Trigonal HgCuBrI from first principles

HgCuBrI was derived from AgCuBrI (P3m1; itself made from CuI by substitution) by replacing Ag by Hg.

How was it computed?
The geometry is from r2SCAN (our DFT code, 500 eV cutoff) under symmetry constraints. Values from PBEsol (our DFT code) and the machine-learned potential PET-OMat-S follow a separate relaxation.

Computing times, on virtual CPUs of a shared Intel Xeon server
Method | k-points | One run
r2SCAN (our DFT code) | 11×11×6 | 2.5 min on 4 CPUs
PBEsol (our DFT code) | 11×11×6 | 2.1 min on 2 CPUs
TM (VASP) | 11×11×6 | not given
PET-OMat-S | n/a | under 1 s on 1 CPU
One run is the wall time to compute the 4-atom cell from scratch, at fixed geometry with those k-points, plus any analysis of its bands, orbitals and charges, which differs between methods.

A machine-learned potential finds that this structure, once disturbed, distorts and gains at least 126 meV per atom. The formation energy's elemental references include the Br2 molecule and the I2 molecule. The density of states is a broadened average over interpolated bands, and can be 20% or more from the value at the Fermi level itself.

Where are the atoms?
data_HgCuBrI
_symmetry_space_group_name_H-M 'P3m1'
_symmetry_Int_Tables_number 156
_cell_length_a 4.218
_cell_length_b 4.218
_cell_length_c 8.353
_cell_angle_alpha 90
_cell_angle_beta 90
_cell_angle_gamma 120
loop_
_atom_site_label
_atom_site_fract_x
_atom_site_fract_y
_atom_site_fract_z
Cu1 0 0 0.3556
Br1 0 0 0.0731
Hg1 0.3333 0.6667 0.8539
I1 0.3333 0.6667 0.4674

What is known of its stability?
At 0 K, r2SCAN finds no imaginary vibration at the zone centre, though PET-OMat-S finds a vibration that is very soft or unstable.

What does the calculation predict?
Formation energy (eV/atom): r2SCAN gives −0.235, PBEsol gives −0.192, PET-OMat-S gives −0.232
Volume per atom (Å³): r2SCAN gives 32.18, PBEsol gives 30.72, PET-OMat-S gives 33.19
Bulk modulus (GPa): PET-OMat-S gives 21
Density of states at E_F (states/eV per atom): r2SCAN gives 0.94, PBEsol gives 0.89

It has no band gap in r2SCAN.